Orthorhombic SrCaBi6 from first principles

This crystal was built from SrCaBi6 (P4/mmm) by rearranging the Ca and Sr atoms into a pattern of space group Cmmm.

Method
PBEsol: plane-wave DFT (VASP), gave the structure
MACE-MPA-0: machine-learned potential, relaxed for itself

Computing times, on virtual CPUs of a shared Intel Xeon server
Method | k-points | One run
PBEsol (VASP) | 6×4×6 | 5.1 min on 16 CPUs
r2SCAN (VASP) | 6×4×6 | 9.8 min on 16 CPUs
MACE-MPA-0 | n/a | under 1 s on 1 CPU
One run is the wall time to compute the 24-atom cell from scratch, at fixed geometry with those k-points, plus any analysis of its bands, orbitals and charges, which differs between methods.

The density of states is a broadened average over interpolated bands, and can be 20% or more from the value at the Fermi level itself. The k-mesh alone can make changes of about 3% in the density of states, so its trend here is hardly resolved.

Structure
The crystal is orthorhombic, Cmmm (No. 65), with a = 6.968 Å, b = 20.803 Å, c = 10.053 Å. Its sites are Ca 4j (0, 0.1647, 1/2), 2b (0, 1/2, 0); Sr 2c (0, 1/2, 1/2), 4i (0, 0.1690, 0); Bi 4i (0, 0.3367, 0), 2a (0, 0, 0), 4j (0, 0.3308, 1/2), 2d (0, 0, 1/2), 16r (0.250, 0.0833, 0.2488), 8m (1/4, 1/4, 0.2574).

Properties
Method | Formation energy (eV/atom) | Volume per atom (Å³) | Bulk modulus (GPa) | Density of states within 0.4 eV of E_F (states/eV per atom)
PBEsol | −0.467 | 30.36 | n/a | 0.50
MACE-MPA-0 | −0.432 | 32.17 | 43 | n/a

It has no band gap in PBEsol, and the states at the Fermi level are mainly Bi p.

Stability
At 0 K, MACE-MPA-0 finds no imaginary vibration in a supercell of 48 atoms.